Relaxed structures: ZrNbGaC

The Zr and Nb atoms of ZrNbGaC were arranged in different patterns on the sites that they share. All patterns used one cell of 16 atoms with 8 of these sites, and the atoms and the lattice relaxed.

ZrNbGaC (P-6m2), P-6m2 order with 33% unlike pairs, relaxed in r2SCAN:
{"group": "P-6m2", "cell": {"a": 3.216, "c": 13.898}, "sites": [["C", "2i", "2/3", "1/3", 0.2406], ["Ga", "1a", 0, 0, 0], ["Ga", "1d", "1/3", "2/3", 0.5], ["Nb", "2h", "1/3", "2/3", 0.1541], ["Zr", "2g", 0, 0, 0.3352]]}

ZrNbGaC (P-6m2), P-6m2 order with 33% unlike pairs, relaxed in PBEsol:
{"group": "P-6m2", "cell": {"a": 3.186, "c": 13.854}, "sites": [["C", "2i", "2/3", "1/3", 0.2405], ["Ga", "1a", 0, 0, 0], ["Ga", "1d", "1/3", "2/3", 0.5], ["Nb", "2h", "1/3", "2/3", 0.1543], ["Zr", "2g", 0, 0, 0.3348]]}

ZrNbGaC (P-6m2), P-6m2 order with 33% unlike pairs, relaxed in r2SCAN+rVV10:
{"group": "P-6m2", "cell": {"a": 3.209, "c": 13.86}, "sites": [["C", "2i", "2/3", "1/3", 0.2405], ["Ga", "1a", 0, 0, 0], ["Ga", "1d", "1/3", "2/3", 0.5], ["Nb", "2h", "1/3", "2/3", 0.1538], ["Zr", "2g", 0, 0, 0.3355]]}

ZrNbGaC (P3m1), P3m1 order with 33% unlike pairs, relaxed in PBEsol:
{"group": "P3m1", "cell": {"a": 3.185, "c": 27.735}, "sites": [["C", "1a", 0, 0, 0.1215], ["C", "1a", 0, 0, 0.3813], ["C", "1a", 0, 0, 0.6215], ["C", "1a", 0, 0, 0.8711], ["Ga", "1b", "1/3", "2/3", 0.0008], ["Ga", "1b", "1/3", "2/3", 0.5014], ["Ga", "1c", "2/3", "1/3", 0.2516], ["Ga", "1c", "2/3", "1/3", 0.7507], ["Nb", "1b", "1/3", "2/3", 0.8285], ["Nb", "1c", "2/3", "1/3", 0.0787], ["Nb", "1c", "2/3", "1/3", 0.4243], ["Nb", "1c", "2/3", "1/3", 0.5785], ["Zr", "1b", "1/3", "2/3", 0.1688], ["Zr", "1b", "1/3", "2/3", 0.3342], ["Zr", "1b", "1/3", "2/3", 0.6688], ["Zr", "1c", "2/3", "1/3", 0.9185]]}

ZrNbGaC (P3m1), P3m1 order with 33% unlike pairs, relaxed in r2SCAN+rVV10:
{"group": "P3m1", "cell": {"a": 3.207, "c": 27.761}, "sites": [["C", "1a", 0, 0, 0.1215], ["C", "1a", 0, 0, 0.3813], ["C", "1a", 0, 0, 0.6214], ["C", "1a", 0, 0, 0.871], ["Ga", "1b", "1/3", "2/3", 0.0009], ["Ga", "1b", "1/3", "2/3", 0.5014], ["Ga", "1c", "2/3", "1/3", 0.2515], ["Ga", "1c", "2/3", "1/3", 0.7508], ["Nb", "1b", "1/3", "2/3", 0.8282], ["Nb", "1c", "2/3", "1/3", 0.0785], ["Nb", "1c", "2/3", "1/3", 0.4246], ["Nb", "1c", "2/3", "1/3", 0.5782], ["Zr", "1b", "1/3", "2/3", 0.1692], ["Zr", "1b", "1/3", "2/3", 0.3338], ["Zr", "1b", "1/3", "2/3", 0.669], ["Zr", "1c", "2/3", "1/3", 0.9188]]}

ZrNbGaC (P-6m2), P-6m2 order with 0% unlike pairs, relaxed in r2SCAN:
{"group": "P-6m2", "cell": {"a": 3.246, "c": 27.512}, "sites": [["C", "2i", "2/3", "1/3", 0.1304], ["C", "2i", "2/3", "1/3", 0.3805], ["Ga", "1a", 0, 0, 0], ["Ga", "1b", 0, 0, 0.5], ["Ga", "2h", "1/3", "2/3", 0.2601], ["Nb", "2g", 0, 0, 0.3382], ["Nb", "2h", "1/3", "2/3", 0.4235], ["Zr", "2g", 0, 0, 0.1776], ["Zr", "2h", "1/3", "2/3", 0.084]]}

ZrNbGaC (P-6m2), P-6m2 order with 0% unlike pairs, relaxed in PBEsol:
{"group": "P-6m2", "cell": {"a": 3.215, "c": 27.423}, "sites": [["C", "2i", "2/3", "1/3", 0.1304], ["C", "2i", "2/3", "1/3", 0.3805], ["Ga", "1a", 0, 0, 0], ["Ga", "1b", 0, 0, 0.5], ["Ga", "2h", "1/3", "2/3", 0.2599], ["Nb", "2g", 0, 0, 0.3382], ["Nb", "2h", "1/3", "2/3", 0.4234], ["Zr", "2g", 0, 0, 0.1774], ["Zr", "2h", "1/3", "2/3", 0.0841]]}

ZrNbGaC (P-6m2), P-6m2 order with 0% unlike pairs, relaxed in r2SCAN+rVV10:
{"group": "P-6m2", "cell": {"a": 3.238, "c": 27.439}, "sites": [["C", "2i", "2/3", "1/3", 0.1304], ["C", "2i", "2/3", "1/3", 0.3805], ["Ga", "1a", 0, 0, 0], ["Ga", "1b", 0, 0, 0.5], ["Ga", "2h", "1/3", "2/3", 0.26], ["Nb", "2g", 0, 0, 0.3381], ["Nb", "2h", "1/3", "2/3", 0.4237], ["Zr", "2g", 0, 0, 0.1777], ["Zr", "2h", "1/3", "2/3", 0.0838]]}

ZrNbGaC (P-3m1), P3m1 order with 0% unlike pairs, relaxed in r2SCAN:
{"group": "P-3m1", "cell": {"a": 3.24, "c": 13.8}, "sites": [["C", "1a", 0, 0, 0], ["C", "1b", 0, 0, 0.5], ["Ga", "2d", "1/3", "2/3", 0.7586], ["Nb", "2d", "1/3", "2/3", 0.085], ["Zr", "2d", "1/3", "2/3", 0.4064]]}

ZrNbGaC (P-3m1), P3m1 order with 0% unlike pairs, relaxed in PBEsol:
{"group": "P-3m1", "cell": {"a": 3.21, "c": 13.754}, "sites": [["C", "1a", 0, 0, 0], ["C", "1b", 0, 0, 0.5], ["Ga", "2d", "1/3", "2/3", 0.7583], ["Nb", "2d", "1/3", "2/3", 0.0849], ["Zr", "2d", "1/3", "2/3", 0.4067]]}

ZrNbGaC (P-3m1), P3m1 order with 0% unlike pairs, relaxed in r2SCAN+rVV10:
{"group": "P-3m1", "cell": {"a": 3.232, "c": 13.763}, "sites": [["C", "1a", 0, 0, 0], ["C", "1b", 0, 0, 0.5], ["Ga", "2d", "1/3", "2/3", 0.7415], ["Nb", "2d", "1/3", "2/3", 0.4146], ["Zr", "2d", "1/3", "2/3", 0.0939]]}
